Relaxed structures: Sr2AuCu

Films of Sr2AuCu with (010) faces were cut to different thicknesses. Each has the bulk's composition, and bare surfaces. Indices refer to the conventional cell of the ordered crystal (P21/m). The in-plane lattice was held at the bulk's, and all atoms relaxed.

Sr2AuCu (P21/m), relaxed in PBEsol:
{"group": "P2_1/m", "cell": {"a": 6.107, "b": 4.461, "c": 8.677, "beta": 110.17}, "sites": [["Au", "2e", 0.1544, 0.75, 0.7817], ["Cu", "2e", 0.3406, 0.25, 0.7189], ["Sr", "2e", 0.2103, 0.75, 0.4295], ["Sr", "2e", 0.2879, 0.25, 0.0704]]}

The (010) surface of Sr2AuCu (P21/m), 6.7 Å film, relaxed in r2SCAN:
12
Lattice="8.8024 0.0405 0 -2.1227 5.8002 0 0 0 17.4635" pbc="T T F"
Sr 3.367 1.21 6.438
Sr 6.672 4.152 6.441
Au 6.574 0.911 6.694
Cu 1.112 3.786 6.72
Sr 0.016 1.678 8.732
Cu 5.502 2.131 8.732
Sr 3.346 4.592 8.732
Au 0.037 5.01 8.732
Cu 1.112 3.786 10.743
Au 6.574 0.911 10.77
Sr 3.367 1.21 11.026
Sr 6.672 4.152 11.023

The (010) surface of Sr2AuCu (P21/m), 6.7 Å film, relaxed in PBEsol:
12
Lattice="8.6774 0.0106 0 -2.112 5.7302 0 0 0 17.4635" pbc="T T F"
Sr 3.312 1.19 6.476
Sr 6.56 4.076 6.474
Au 6.48 0.87 6.696
Cu 1.094 3.724 6.723
Sr 0.005 1.659 8.732
Cu 5.416 2.083 8.732
Sr 3.283 4.523 8.732
Au 0.016 4.948 8.732
Cu 1.094 3.724 10.74
Au 6.48 0.87 10.768
Sr 3.312 1.19 10.988
Sr 6.56 4.076 10.989

The (010) surface of Sr2AuCu (P21/m), 8.9 Å film, relaxed in r2SCAN:
16
Lattice="8.8024 0.0405 0 -2.1227 5.8002 0 0 0 19.6952" pbc="T T F"
Sr 3.427 1.146 6.43
Sr 6.736 4.08 6.42
Au 6.642 0.827 6.696
Cu 1.198 3.69 6.693
Cu 5.6 2.016 8.726
Au 0.126 4.915 8.662
Sr 0.031 1.646 8.75
Sr 3.369 4.578 8.764
Sr 3.31 1.262 10.932
Sr 6.649 4.195 10.945
Au 6.554 0.926 11.033
Cu 1.079 3.825 10.969
Cu 5.481 2.151 13.002
Au 0.038 5.014 13
Sr -0.056 1.761 13.276
Sr 3.252 4.695 13.265

The (010) surface of Sr2AuCu (P21/m), 8.9 Å film, relaxed in PBEsol:
16
Lattice="8.6774 0.0106 0 -2.112 5.7302 0 0 0 19.6952" pbc="T T F"
Sr 3.379 1.12 6.482
Sr 6.628 3.996 6.466
Au 6.554 0.779 6.709
Cu 1.182 3.625 6.709
Cu 5.516 1.968 8.735
Au 0.108 4.85 8.677
Sr 0.027 1.621 8.76
Sr 3.309 4.503 8.775
Sr 3.256 1.238 10.921
Sr 6.538 4.12 10.935
Au 6.457 0.89 11.019
Cu 1.05 3.773 10.96
Cu 5.384 2.116 12.986
Au 0.011 4.962 12.986
Sr -0.063 1.744 13.229
Sr 3.186 4.621 13.213
